Relaxed structures: Ba2BiTaO6

In Ba2BiTaO6, one Bi atom in 4 was replaced by Sb or Pb. All runs used one cell of 40 atoms, in which the atoms and the lattice relaxed.

Sb substituting for Bi in Ba2BiTaO6 (R-3), 1 in 4, relaxed in r2SCAN (VASP):
40
Lattice="0.0048 7.0674 4.8861 -6.1144 -3.5344 4.8811 6.1167 -3.5302 4.887" pbc="T T T"
O -1.641 -2.29 3.596
O 2.819 -0.285 3.609
Ba 0.01 -0.005 3.606
O -1.132 2.566 3.615
Ba -3.002 -1.791 6.042
Ba 3.053 -1.714 6.048
Ba -0.038 3.5 6.044
O 0.297 -1.604 6.089
O -1.558 0.536 6.11
O 1.22 1.066 6.068
O -1.755 -4.337 6.199
O 4.027 -4.209 6.162
O -5.649 -1.389 6.161
O 4.624 0.644 6.226
O -2.869 3.681 6.206
O 1.622 5.597 6.188
Ta 2.985 -5.271 7.315
Ta -6.043 0.048 7.312
Ta 0.006 0.001 7.272
Ta 3.078 5.218 7.32
O -1.232 -1.059 8.403
O 1.56 -0.546 8.368
O -0.277 1.616 8.384
O -1.311 -5.975 8.49
Ba -0.043 -3.559 8.547
Ba 3.114 1.739 8.549
Ba -3.044 1.819 8.541
O 5.844 1.838 8.508
O -4.493 4.127 8.503
O 2.613 -3.775 8.585
O -4.544 -0.373 8.567
O 1.979 4.148 8.6
Bi 3.025 -1.782 9.77
Bi -3.043 -1.725 9.764
Bi 0.042 3.504 9.768
Ba 0.005 0.002 10.941
O 1.347 -2.29 11.16
O -2.661 -0.021 11.173
O 1.315 2.316 11.181
Sb 0.011 0.001 14.483

Sb substituting for Bi in Ba2BiTaO6 (R-3), 1 in 4, relaxed in PBEsol (Quantum ESPRESSO):
40
Lattice="0.0049 7.0242 4.8506 -6.0757 -3.5124 4.845 6.078 -3.5081 4.8509" pbc="T T T"
O -1.596 -2.255 3.586
O 2.766 -0.267 3.603
Ba 0.009 -0.004 3.623
O -1.125 2.513 3.608
Ba -3.003 -1.773 5.995
Ba 3.037 -1.72 6
O 0.34 -1.583 6.046
O 1.188 1.091 6.033
Ba -0.025 3.491 5.997
O 4.037 -4.197 6.091
O -5.651 -1.405 6.09
O -1.554 0.493 6.068
O 1.605 5.604 6.119
O -1.756 -4.25 6.177
O 4.548 0.606 6.206
O -2.799 3.64 6.186
Ta 0.006 0 7.227
Ta 2.982 -5.244 7.257
Ta -6.019 0.037 7.253
Ta 3.056 5.204 7.262
O -1.19 -1.098 8.349
O 1.574 -0.497 8.316
O -0.329 1.599 8.336
O -1.334 -5.912 8.428
O -4.424 4.118 8.45
O 2.621 -3.733 8.491
Ba -0.024 -3.553 8.476
O -4.511 -0.4 8.468
Ba -3.047 1.8 8.474
Ba 3.1 1.751 8.478
O 5.803 1.786 8.45
O 1.942 4.131 8.504
Bi 3.023 -1.757 9.685
Bi -3.022 -1.736 9.682
Bi 0.022 3.493 9.685
Ba 0.005 0.003 10.872
O 1.292 -2.291 11.062
O -2.633 0.027 11.071
O 1.339 2.271 11.088
Sb 0.01 0.002 14.42

Pb substituting for Bi in Ba2BiTaO6 (R-3), 1 in 4, spin-polarized, relaxed in r2SCAN (VASP):
{"group": "R-3", "cell": {"a": 12.187, "c": 14.711}, "sites": [["Ba", "6c", 0, 0, 0.2509], ["Ba", "18f", 0.0017, 0.5009, 0.7489], ["Bi", "9e", 0, 0.5, 0], ["O", "18f", 0.0129, 0.7296, 0.7574], ["O", "18f", 0.0165, 0.2314, 0.7538], ["O", "18f", 0.0468, 0.1515, 0.4219], ["O", "18f", 0.0663, 0.8849, 0.9116], ["Pb", "3a", 0, 0, 0], ["Ta", "3b", 0, 0, 0.5], ["Ta", "9d", 0, 0.5, 0.5]]}

Pb substituting for Bi in Ba2BiTaO6 (R-3), 1 in 4, spin-polarized, relaxed in PBEsol (Quantum ESPRESSO):
{"group": "R-3", "cell": {"a": 12.136, "c": 14.585}, "sites": [["Ba", "6c", 0, 0, 0.2514], ["Ba", "18f", 0.0015, 0.5008, 0.7484], ["Bi", "9e", 0, 0.5, 0], ["O", "18f", 0.0138, 0.728, 0.7569], ["O", "18f", 0.0168, 0.2296, 0.7539], ["O", "18f", 0.0448, 0.1509, 0.4217], ["O", "18f", 0.0643, 0.8821, 0.9119], ["Pb", "3a", 0, 0, 0], ["Ta", "3b", 0, 0, 0.5], ["Ta", "9d", 0, 0.5, 0.5]]}
